Relaxed structures: MgPb4Se5

In MgPb4Se5, a fraction x of the Pb atoms was replaced by Sn. Every composition used one cell of 10 atoms with 4 of these sites, and the atoms and the lattice relaxed.

MgPb4Se5 (C2/m), relaxed in PBEsol (VASP):
{"group": "C2/m", "cell": {"a": 14.058, "b": 4.224, "c": 10.399, "beta": 119.66}, "sites": [["Mg", "2c", 0, 0, 0.5], ["Pb", "4i", 0.1022, 0.5, 0.8976], ["Pb", "4i", 0.1986, 0, 0.3069], ["Se", "2a", 0, 0, 0], ["Se", "4i", 0.0853, 0.5, 0.4081], ["Se", "4i", 0.1905, 0, 0.7765]]}

MgPb4Se5 (C2/m), relaxed in r2SCAN (VASP):
{"group": "C2/m", "cell": {"a": 14.23, "b": 4.265, "c": 10.532, "beta": 119.76}, "sites": [["Mg", "2c", 0, 0, 0.5], ["Pb", "4i", 0.0999, 0.5, 0.8937], ["Pb", "4i", 0.2003, 0, 0.3064], ["Se", "2a", 0, 0, 0], ["Se", "4i", 0.085, 0.5, 0.4075], ["Se", "4i", 0.1882, 0, 0.773]]}

MgSnPb3Se5 (Cm), relaxed in PBEsol (VASP):
{"group": "Cm", "cell": {"a": 14.022, "b": 4.203, "c": 10.334, "beta": 119.54}, "sites": [["Mg", "2a", 0.0005, 0, 0.5008], ["Pb", "2a", 0.1022, 0.5, 0.9004], ["Pb", "2a", 0.2011, 0, 0.3064], ["Pb", "2a", 0.3008, 0.5, 0.6947], ["Se", "2a", 0.0831, 0.5, 0.4021], ["Se", "2a", 0.1896, 0, 0.7771], ["Se", "2a", 0.3108, 0.5, 0.2183], ["Se", "2a", 0.4145, 0, 0.591], ["Se", "2a", 0.4962, 0.5, 0.0021], ["Sn", "2a", 0.4011, 0, 0.107]]}

MgSnPb3Se5 (Cm), relaxed in r2SCAN (VASP):
{"group": "Cm", "cell": {"a": 14.2, "b": 4.246, "c": 10.463, "beta": 119.55}, "sites": [["Mg", "2a", 0.4989, 0.5, 0.4995], ["Pb", "2a", 0.1019, 0.5, 0.8967], ["Pb", "2a", 0.2037, 0, 0.3074], ["Pb", "2a", 0.3009, 0.5, 0.6986], ["Se", "2a", 0.0816, 0.5, 0.4001], ["Se", "2a", 0.1838, 0, 0.7678], ["Se", "2a", 0.3124, 0.5, 0.2219], ["Se", "2a", 0.4139, 0, 0.5916], ["Se", "2a", 0.4966, 0.5, 0.002], ["Sn", "2a", 0.4062, 0, 0.1144]]}

MgSn2Pb2Se5 (Cm), relaxed in PBEsol (VASP):
{"group": "Cm", "cell": {"a": 13.932, "b": 4.188, "c": 10.302, "beta": 119.6}, "sites": [["Mg", "2a", 0.0001, 0, 0.4974], ["Pb", "2a", 0.3007, 0.5, 0.6938], ["Pb", "2a", 0.3985, 0, 0.1011], ["Se", "2a", 0.006, 0, 0.0038], ["Se", "2a", 0.0871, 0.5, 0.4082], ["Se", "2a", 0.1883, 0, 0.7814], ["Se", "2a", 0.3053, 0.5, 0.2233], ["Se", "2a", 0.4141, 0, 0.5943], ["Sn", "2a", 0.0991, 0.5, 0.8921], ["Sn", "2a", 0.2007, 0, 0.3046]]}

MgSn2Pb2Se5 (Cm), relaxed in r2SCAN (VASP):
{"group": "Cm", "cell": {"a": 14.136, "b": 4.225, "c": 10.503, "beta": 119.94}, "sites": [["Mg", "2a", 0.4985, 0.5, 0.5032], ["Pb", "2a", 0.0966, 0.5, 0.8961], ["Pb", "2a", 0.2021, 0, 0.3114], ["Se", "2a", 0.0859, 0.5, 0.3998], ["Se", "2a", 0.1914, 0, 0.7679], ["Se", "2a", 0.3148, 0.5, 0.2209], ["Se", "2a", 0.4163, 0, 0.5883], ["Se", "2a", 0.4939, 0.5, 0.9925], ["Sn", "2a", 0.2979, 0.5, 0.7028], ["Sn", "2a", 0.4027, 0, 0.1172]]}

MgSn3PbSe5 (Cm), relaxed in PBEsol (VASP):
{"group": "Cm", "cell": {"a": 13.83, "b": 4.166, "c": 10.291, "beta": 119.67}, "sites": [["Mg", "2a", 0.4994, 0.5, 0.4994], ["Pb", "2a", 0.3986, 0, 0.1018], ["Se", "2a", 0.0044, 0, 0.9986], ["Se", "2a", 0.0903, 0.5, 0.4125], ["Se", "2a", 0.1928, 0, 0.7802], ["Se", "2a", 0.3063, 0.5, 0.2243], ["Se", "2a", 0.4118, 0, 0.5954], ["Sn", "2a", 0.0985, 0.5, 0.8903], ["Sn", "2a", 0.1992, 0, 0.304], ["Sn", "2a", 0.2986, 0.5, 0.6935]]}

MgSn3PbSe5 (Cm), relaxed in r2SCAN (VASP):
{"group": "Cm", "cell": {"a": 14.006, "b": 4.208, "c": 10.448, "beta": 119.7}, "sites": [["Mg", "2a", 0.0002, 0, 0.5003], ["Pb", "2a", 0.4003, 0, 0.1017], ["Se", "2a", 0.0071, 0, 0.0036], ["Se", "2a", 0.089, 0.5, 0.4154], ["Se", "2a", 0.1923, 0, 0.7802], ["Se", "2a", 0.3111, 0.5, 0.232], ["Se", "2a", 0.4139, 0, 0.5995], ["Sn", "2a", 0.0936, 0.5, 0.8828], ["Sn", "2a", 0.2009, 0, 0.2979], ["Sn", "2a", 0.2917, 0.5, 0.6866]]}

MgSn4Se5 (C2/m), relaxed in PBEsol (VASP):
{"group": "C2/m", "cell": {"a": 13.799, "b": 4.144, "c": 10.208, "beta": 119.54}, "sites": [["Mg", "2c", 0, 0, 0.5], ["Se", "2a", 0, 0, 0], ["Se", "4i", 0.0884, 0.5, 0.4067], ["Se", "4i", 0.1932, 0, 0.7829], ["Sn", "4i", 0.0986, 0.5, 0.8939], ["Sn", "4i", 0.2016, 0, 0.3044]]}

MgSn4Se5 (C2/m), relaxed in r2SCAN (VASP):
{"group": "C2/m", "cell": {"a": 13.971, "b": 4.189, "c": 10.335, "beta": 119.61}, "sites": [["Mg", "2c", 0, 0, 0.5], ["Se", "2a", 0, 0, 0], ["Se", "4i", 0.0872, 0.5, 0.4054], ["Se", "4i", 0.1895, 0, 0.7769], ["Sn", "4i", 0.0945, 0.5, 0.8879], ["Sn", "4i", 0.2047, 0, 0.3035]]}
